Relaxed structures: ZrNCl

Sheets with different numbers of (0001) layers were taken from layered ZrNCl, stacked as in the bulk. Each sheet stands free in vacuum, and its atoms and in-plane lattice relaxed.

ZrNCl (R-3m), relaxed in LDA (CP2K):
{"group": "R-3m", "cell": {"a": 3.561, "c": 26.882}, "sites": [["Cl", "6c", 0, 0, 0.3861], ["N", "6c", 0, 0, 0.1982], ["Zr", "6c", 0, 0, 0.1184]]}

A sheet of ZrNCl (R-3m), 1 layer, relaxed in LDA (CP2K):
6
Lattice="3.5596 0 0 -1.7798 3.0827 0 0 0 19.2175" pbc="T T F"
Cl 0 2.055 6.545
Zr 0 0 8.311
N 1.78 1.028 8.762
N 0 0 10.456
Zr 1.78 1.028 10.906
Cl 0 2.055 12.673

A sheet of ZrNCl (R-3m), 2 layers, relaxed in LDA (CP2K):
12
Lattice="3.56 0 0 -1.78 3.083 0 0 0 28.393" pbc="T T F"
Cl 0 2.055 6.643
Zr 0 0 8.409
N 1.78 1.028 8.86
N 0 0 10.554
Zr 1.78 1.028 11.005
Cl 0 2.055 12.771
Cl 0 0 15.622
Zr 1.78 1.028 17.388
N 0 2.055 17.839
N 1.78 1.028 19.533
Zr 0 2.055 19.984
Cl 0 0 21.75
